Relaxed structures: Zr3S3Se2Te

The amount of P in Zr3S3Se2Te was varied, by putting it in place of one Se atom (site 2 of 2) in cells of 63, 36 and 18 atoms. In each cell the atoms and the lattice relaxed.

Zr3S3Se2Te (P3m1), relaxed in LDA (GPAW):
{"group": "P3m1", "cell": {"a": 3.649, "c": 17.795}, "sites": [["S", "1a", 0, 0, 0.0762], ["S", "1a", 0, 0, 0.7604], ["S", "1c", "2/3", "1/3", 0.9159], ["Se", "1c", "2/3", "1/3", 0.2317], ["Se", "1c", "2/3", "1/3", 0.5904], ["Te", "1a", 0, 0, 0.4282], ["Zr", "1b", "1/3", "2/3", 0.3191], ["Zr", "1b", "1/3", "2/3", 0.6823], ["Zr", "1b", "1/3", "2/3", 0.9958]]}

P substituting for Se (site 2 of 2) in Zr3S3Se2Te (P3m1), 7.14% P, relaxed in r2SCAN+D3(BJ) (our DFT code):
{"group": "P3", "cell": {"a": 9.916, "c": 18.399}, "sites": [["P", "1c", "2/3", "1/3", 0.7599], ["S", "1b", "1/3", "2/3", 0.2416], ["S", "1b", "1/3", "2/3", 0.9275], ["S", "1c", "2/3", "1/3", 0.0802], ["S", "3d", 0.0475, 0.8094, 0.2417], ["S", "3d", 0.0477, 0.8097, 0.9276], ["S", "3d", 0.0953, 0.6191, 0.0801], ["S", "3d", 0.2383, 0.0477, 0.0802], ["S", "3d", 0.4763, 0.0954, 0.2417], ["S", "3d", 0.4764, 0.0956, 0.9273], ["Se", "1c", "2/3", "1/3", 0.4042], ["Se", "3d", 0.0953, 0.6175, 0.7658], ["Se", "3d", 0.0954, 0.6191, 0.4039], ["Se", "3d", 0.2371, 0.046, 0.7657], ["Se", "3d", 0.238, 0.0474, 0.404], ["Te", "1b", "1/3", "2/3", 0.5778], ["Te", "3d", 0.0457, 0.8074, 0.5781], ["Te", "3d", 0.4752, 0.094, 0.5777], ["Zr", "1a", 0, 0, 0.0041], ["Zr", "1a", 0, 0, 0.3164], ["Zr", "1a", 0, 0, 0.6822], ["Zr", "3d", 0.1426, 0.4285, 0.0038], ["Zr", "3d", 0.1429, 0.4286, 0.3164], ["Zr", "3d", 0.1444, 0.4274, 0.6827], ["Zr", "3d", 0.4285, 0.2857, 0.3166], ["Zr", "3d", 0.4288, 0.2858, 0.0037], ["Zr", "3d", 0.4361, 0.2874, 0.6849]]}

P substituting for Se (site 2 of 2) in Zr3S3Se2Te (P3m1), 7.14% P, relaxed in rVV10 (our DFT code):
{"group": "P3", "cell": {"a": 10.0, "c": 18.417}, "sites": [["P", "1c", "2/3", "1/3", 0.7614], ["S", "1b", "1/3", "2/3", 0.2399], ["S", "1b", "1/3", "2/3", 0.9268], ["S", "1c", "2/3", "1/3", 0.0815], ["S", "3d", 0.0475, 0.8094, 0.24], ["S", "3d", 0.0477, 0.8097, 0.9268], ["S", "3d", 0.0953, 0.6191, 0.0814], ["S", "3d", 0.2383, 0.0477, 0.0815], ["S", "3d", 0.4764, 0.0954, 0.2401], ["S", "3d", 0.4765, 0.0956, 0.9266], ["Se", "1c", "2/3", "1/3", 0.4053], ["Se", "3d", 0.0953, 0.6176, 0.7677], ["Se", "3d", 0.0954, 0.6191, 0.405], ["Se", "3d", 0.2372, 0.046, 0.7676], ["Se", "3d", 0.2379, 0.0474, 0.4051], ["Te", "1b", "1/3", "2/3", 0.5761], ["Te", "3d", 0.0457, 0.8073, 0.5764], ["Te", "3d", 0.4754, 0.0941, 0.5761], ["Zr", "1a", 0, 0, 0.0045], ["Zr", "1a", 0, 0, 0.3154], ["Zr", "1a", 0, 0, 0.6826], ["Zr", "3d", 0.1426, 0.4285, 0.0042], ["Zr", "3d", 0.1429, 0.4286, 0.3154], ["Zr", "3d", 0.1445, 0.4274, 0.683], ["Zr", "3d", 0.4285, 0.2856, 0.3156], ["Zr", "3d", 0.4288, 0.2858, 0.0041], ["Zr", "3d", 0.4364, 0.2875, 0.6854]]}

P substituting for Se (site 2 of 2) in Zr3S3Se2Te (P3m1), 7.14% P, relaxed in HSE06+D3(BJ) (our DFT code):
{"group": "P3", "cell": {"a": 9.753, "c": 17.698}, "sites": [["P", "1c", "2/3", "1/3", 0.7631], ["S", "1b", "1/3", "2/3", 0.2392], ["S", "1b", "1/3", "2/3", 0.9237], ["S", "1c", "2/3", "1/3", 0.0835], ["S", "3d", 0.0474, 0.8093, 0.2394], ["S", "3d", 0.0476, 0.8098, 0.9238], ["S", "3d", 0.0953, 0.6192, 0.0833], ["S", "3d", 0.2385, 0.0477, 0.0835], ["S", "3d", 0.4764, 0.0954, 0.2395], ["S", "3d", 0.4767, 0.096, 0.9234], ["Se", "1c", "2/3", "1/3", 0.4095], ["Se", "3d", 0.0955, 0.6191, 0.4092], ["Se", "3d", 0.0955, 0.6176, 0.7685], ["Se", "3d", 0.237, 0.0457, 0.7685], ["Se", "3d", 0.2379, 0.0472, 0.4093], ["Te", "1b", "1/3", "2/3", 0.5726], ["Te", "3d", 0.0455, 0.8071, 0.5731], ["Te", "3d", 0.4755, 0.0942, 0.5728], ["Zr", "1a", 0, 0, 0.004], ["Zr", "1a", 0, 0, 0.3178], ["Zr", "1a", 0, 0, 0.6809], ["Zr", "3d", 0.1425, 0.4285, 0.0035], ["Zr", "3d", 0.1429, 0.4286, 0.3177], ["Zr", "3d", 0.1444, 0.4274, 0.6813], ["Zr", "3d", 0.4285, 0.2856, 0.318], ["Zr", "3d", 0.4288, 0.2859, 0.0035], ["Zr", "3d", 0.436, 0.2874, 0.6838]]}

P substituting for Se (site 2 of 2) in Zr3S3Se2Te (P3m1), 12.5% P, relaxed in r2SCAN+D3(BJ) (our DFT code):
{"group": "P3m1", "cell": {"a": 7.484, "c": 18.422}, "sites": [["P", "1a", 0, 0, 0.2404], ["S", "1a", 0, 0, 0.9198], ["S", "1c", "2/3", "1/3", 0.0726], ["S", "1c", "2/3", "1/3", 0.7587], ["S", "3d", 0.0005, 0.5002, 0.9201], ["S", "3d", 0.1662, 0.3325, 0.0729], ["S", "3d", 0.1666, 0.3332, 0.7588], ["Se", "1a", 0, 0, 0.5962], ["Se", "3d", 0, 0.5, 0.5964], ["Se", "3d", 0.0013, 0.5007, 0.2332], ["Te", "1c", "2/3", "1/3", 0.4212], ["Te", "3d", 0.1675, 0.335, 0.4222], ["Zr", "1b", "1/3", "2/3", 0.3157], ["Zr", "1b", "1/3", "2/3", 0.6839], ["Zr", "1b", "1/3", "2/3", 0.9969], ["Zr", "3d", 0.3255, 0.1628, 0.3146], ["Zr", "3d", 0.3332, 0.1666, 0.9962], ["Zr", "3d", 0.3334, 0.1667, 0.6839]]}

P substituting for Se (site 2 of 2) in Zr3S3Se2Te (P3m1), 12.5% P, relaxed in rVV10 (our DFT code):
{"group": "P3m1", "cell": {"a": 7.55, "c": 18.435}, "sites": [["P", "1a", 0, 0, 0.239], ["S", "1a", 0, 0, 0.9185], ["S", "1c", "2/3", "1/3", 0.0732], ["S", "1c", "2/3", "1/3", 0.7603], ["S", "3d", 0.0005, 0.5003, 0.9188], ["S", "3d", 0.1662, 0.3324, 0.0736], ["S", "3d", 0.1666, 0.3332, 0.7603], ["Se", "1a", 0, 0, 0.5951], ["Se", "3d", 0, 0.5, 0.5953], ["Se", "3d", 0.0011, 0.5005, 0.2314], ["Te", "1c", "2/3", "1/3", 0.4226], ["Te", "3d", 0.1675, 0.335, 0.4239], ["Zr", "1b", "1/3", "2/3", 0.3154], ["Zr", "1b", "1/3", "2/3", 0.6848], ["Zr", "1b", "1/3", "2/3", 0.9965], ["Zr", "3d", 0.325, 0.1625, 0.3142], ["Zr", "3d", 0.3332, 0.1666, 0.9958], ["Zr", "3d", 0.3334, 0.1667, 0.6848]]}

P substituting for Se (site 2 of 2) in Zr3S3Se2Te (P3m1), 12.5% P, relaxed in HSE06+D3(BJ) (our DFT code):
{"group": "P3m1", "cell": {"a": 7.358, "c": 17.721}, "sites": [["P", "1a", 0, 0, 0.2371], ["S", "1a", 0, 0, 0.9164], ["S", "1c", "2/3", "1/3", 0.0763], ["S", "1c", "2/3", "1/3", 0.7611], ["S", "3d", 0.0011, 0.5005, 0.9169], ["S", "3d", 0.1658, 0.3316, 0.0769], ["S", "3d", 0.1666, 0.3332, 0.7611], ["Se", "1a", 0, 0, 0.5909], ["Se", "3d", 0, 0.5, 0.5912], ["Se", "3d", 0.0015, 0.5008, 0.2304], ["Te", "1c", "2/3", "1/3", 0.4258], ["Te", "3d", 0.1673, 0.3346, 0.4272], ["Zr", "1b", "1/3", "2/3", 0.3172], ["Zr", "1b", "1/3", "2/3", 0.6826], ["Zr", "1b", "1/3", "2/3", 0.9977], ["Zr", "3d", 0.3258, 0.1629, 0.3156], ["Zr", "3d", 0.3332, 0.1666, 0.9964], ["Zr", "3d", 0.3334, 0.1667, 0.6826]]}

P substituting for Se (site 2 of 2) in Zr3S3Se2Te (P3m1), 25% P, relaxed in r2SCAN+D3(BJ) (our DFT code):
18
Lattice="1.8606 -3.2226 0 -3.7211 0 0 0 0 -36.9053" pbc="T T T"
Zr -1.861 -1.074 -36.852
S 0 -2.148 -35.423
S 0 0 -32.468
Zr -1.861 -1.074 -31.09
Se 0 -2.148 -29.46
Te 0 0 -26.288
Zr -1.861 -1.074 -24.351
Se 0 -2.148 -22.803
S 0 0 -19.816
Zr -1.861 -1.074 -18.392
S 0 -2.148 -16.98
S 0 0 -14.013
Zr -1.861 -1.074 -12.619
Se 0 -2.148 -11
Te 0 0 -7.751
Zr -1.861 -1.074 -5.655
P 0 -2.148 -4.284
S 0 0 -1.355

P substituting for Se (site 2 of 2) in Zr3S3Se2Te (P3m1), 25% P, relaxed in rVV10 (our DFT code):
18
Lattice="1.8761 -3.2495 0 -3.7522 0 0 0 0 -36.9668" pbc="T T T"
Zr -1.876 -1.083 -36.911
S 0 -2.166 -35.464
S 0 0 -32.557
Zr -1.876 -1.083 -31.164
Se 0 -2.166 -29.496
Te 0 0 -26.357
Zr -1.876 -1.083 -24.375
Se 0 -2.166 -22.794
S 0 0 -19.853
Zr -1.876 -1.083 -18.408
S 0 -2.166 -16.976
S 0 0 -14.063
Zr -1.876 -1.083 -12.657
Se 0 -2.166 -10.998
Te 0 0 -7.802
Zr -1.876 -1.083 -5.659
P 0 -2.166 -4.277
S 0 0 -1.373

P substituting for Se (site 2 of 2) in Zr3S3Se2Te (P3m1), 25% P, relaxed in LDA (GPAW):
18
Lattice="1.8131 -3.1404 0 -3.6262 0 0 0 0 -35.491" pbc="T T T"
Zr -1.813 -1.047 -35.483
S 0 -2.094 -34.049
S 0 0 -31.297
Zr -1.813 -1.047 -29.899
Se 0 -2.094 -28.253
Te 0 0 -25.376
Zr -1.813 -1.047 -23.423
Se 0 -2.094 -21.855
S 0 0 -19.103
Zr -1.813 -1.047 -17.661
S 0 -2.094 -16.23
S 0 0 -13.477
Zr -1.813 -1.047 -12.075
Se 0 -2.094 -10.43
Te 0 0 -7.542
Zr -1.813 -1.047 -5.501
P 0 -2.094 -4.08
S 0 0 -1.431

P substituting for Se (site 2 of 2) in Zr3S3Se2Te (P3m1), 25% P, relaxed in HSE06+D3(BJ) (our DFT code):
18
Lattice="1.8274 -3.1652 0 -3.6548 0 0 0 0 -35.5061" pbc="T T T"
Zr -1.827 -1.055 -35.467
S 0 -2.11 -34.025
S 0 0 -31.289
Zr -1.827 -1.055 -29.899
Se 0 -2.11 -28.258
Te 0 0 -25.391
Zr -1.827 -1.055 -23.456
Se 0 -2.11 -21.891
S 0 0 -19.134
Zr -1.827 -1.055 -17.698
S 0 -2.11 -16.274
S 0 0 -13.525
Zr -1.827 -1.055 -12.116
Se 0 -2.11 -10.487
Te 0 0 -7.527
Zr -1.827 -1.055 -5.442
P 0 -2.11 -4.048
S 0 0 -1.381
